Relaxed structures: K4In4As3P

In K4In4As3P, every K atom was replaced by Na, Rb or Cs. Each began in the structure of K4In4As3P, and the atoms and the lattice relaxed within its symmetry.

K4In4As3P (P1), relaxed in PBEsol:
12
Lattice="-5.507 2.1405 -0.0036 5.5076 6.423 0.0089 1.4566 4.2772 -7.6038" pbc="T T T"
In 0.044 6.446 -7.208
In 0.05 10.671 -7.208
P -0.877 8.562 -5.933
As -0.861 4.271 -5.845
K -3.186 6.442 -5.113
K 2.272 8.534 -5.11
K -0.83 4.275 -2.49
K 4.668 6.433 -2.541
As 2.334 4.285 -1.733
As 2.313 8.561 -1.718
In 1.412 2.15 -0.346
In 1.404 6.413 -0.346

Na4In4As3P (P1), relaxed in PBEsol:
12
Lattice="-5.1615 2.0882 0.0242 5.1611 6.2631 -0.0223 1.4037 4.1738 -7.2747" pbc="T T T"
In 0.062 6.29 -6.817
In 0.079 10.409 -6.812
P -0.82 8.352 -5.478
As -0.78 4.171 -5.382
Na -2.933 6.287 -4.794
Na 2.177 8.327 -4.829
Na 4.357 6.272 -2.574
Na -0.785 4.167 -2.434
As 2.222 4.177 -1.857
As 2.178 8.349 -1.849
In 1.326 2.099 -0.407
In 1.336 6.251 -0.405

Rb4In4As3P (P1), relaxed in PBEsol:
12
Lattice="-5.6169 2.1658 -0.0213 5.617 6.4979 0.0318 1.4595 4.3227 -7.8362" pbc="T T T"
In 0.023 6.519 -7.458
In 0.028 10.789 -7.458
P -0.911 8.658 -6.21
As -0.898 4.315 -6.128
Rb -3.279 6.514 -5.269
Rb 2.286 8.626 -5.247
Rb -0.844 4.326 -2.588
Rb 4.766 6.51 -2.598
As 2.371 4.336 -1.682
As 2.353 8.662 -1.664
In 1.438 2.175 -0.327
In 1.425 6.489 -0.325

Rb4In4As3P (P1), relaxed in r2SCAN:
12
Lattice="-5.6723 2.1846 -0.0235 5.6721 6.5536 0.0354 1.4706 4.3587 -7.9356" pbc="T T T"
In 0.02 6.572 -7.556
In 0.024 10.882 -7.554
P -0.922 8.73 -6.315
As -0.911 4.351 -6.232
Rb -3.318 6.569 -5.318
Rb 2.305 8.698 -5.294
Rb -0.852 4.363 -2.639
Rb 4.814 6.566 -2.647
As 2.394 4.374 -1.676
As 2.376 8.737 -1.658
In 1.454 2.193 -0.329
In 1.44 6.546 -0.326

Cs4In4As3P (P1), relaxed in PBEsol:
12
Lattice="-5.7108 2.1868 -0.0402 5.7109 6.561 0.055 1.457 4.3608 -8.1322" pbc="T T T"
In 0 6.58 -7.774
In 0.004 10.888 -7.771
P -0.946 8.737 -6.552
As -0.936 4.352 -6.473
Cs -3.364 6.577 -5.46
Cs 2.292 8.699 -5.421
Cs -0.854 4.369 -2.716
Cs 4.85 6.574 -2.687
As 2.404 4.379 -1.631
As 2.388 8.747 -1.611
In 1.461 2.195 -0.307
In 1.443 6.553 -0.302

Cs4In4As3P (P1), relaxed in r2SCAN:
12
Lattice="-5.7747 2.2046 -0.0388 5.7745 6.6137 0.0646 1.4725 4.386 -8.3046" pbc="T T T"
In -0.002 6.621 -7.944
In 0.002 10.966 -7.935
P -0.956 8.796 -6.722
As -0.947 4.375 -6.647
Cs -3.409 6.617 -5.54
Cs 2.312 8.757 -5.5
Cs -0.86 4.407 -2.8
Cs 4.909 6.63 -2.767
As 2.43 4.417 -1.622
As 2.413 8.819 -1.598
In 1.48 2.213 -0.304
In 1.462 6.607 -0.293

Rb4In4As3P (P1), held on the lattice of K4In4As3P, relaxed in HSE06:
12
Lattice="-5.5471 2.1573 -0.0051 5.5474 6.4725 0.0093 1.4655 4.3113 -7.722" pbc="T T T"
In 0.051 6.497 -7.338
In 0.057 10.754 -7.338
P -0.874 8.629 -6.103
As -0.863 4.305 -6.019
Rb -3.216 6.497 -5.145
Rb 2.281 8.598 -5.141
Rb -0.834 4.307 -2.579
Rb 4.708 6.484 -2.626
As 2.343 4.319 -1.678
As 2.323 8.627 -1.665
In 1.415 2.166 -0.336
In 1.403 6.464 -0.338

Rb4In4As3P (P1), held on the lattice of K4In4As3P, relaxed in PBEsol:
12
Lattice="-5.507 2.1406 -0.0036 5.5075 6.423 0.0088 1.4566 4.2773 -7.6038" pbc="T T T"
In 0.055 6.444 -7.22
In 0.06 10.672 -7.22
P -0.868 8.563 -5.979
As -0.859 4.271 -5.895
Rb -3.194 6.446 -5.089
Rb 2.264 8.529 -5.084
Rb 4.678 6.434 -2.564
Rb -0.825 4.275 -2.513
As 2.328 4.286 -1.684
As 2.311 8.561 -1.67
In 1.402 2.149 -0.337
In 1.39 6.415 -0.337

Rb4In4As3P (P1), held on the lattice of K4In4As3P, relaxed in r2SCAN:
12
Lattice="-5.5536 2.1592 -0.0052 5.5539 6.4782 0.0106 1.4666 4.314 -7.6674" pbc="T T T"
In 0.055 6.499 -7.283
In 0.059 10.765 -7.282
P -0.874 8.636 -6.053
As -0.867 4.308 -5.967
Rb -3.225 6.502 -5.113
Rb 2.283 8.602 -5.108
Rb -0.833 4.312 -2.551
Rb 4.717 6.489 -2.603
As 2.345 4.324 -1.674
As 2.328 8.634 -1.661
In 1.414 2.166 -0.339
In 1.401 6.471 -0.339
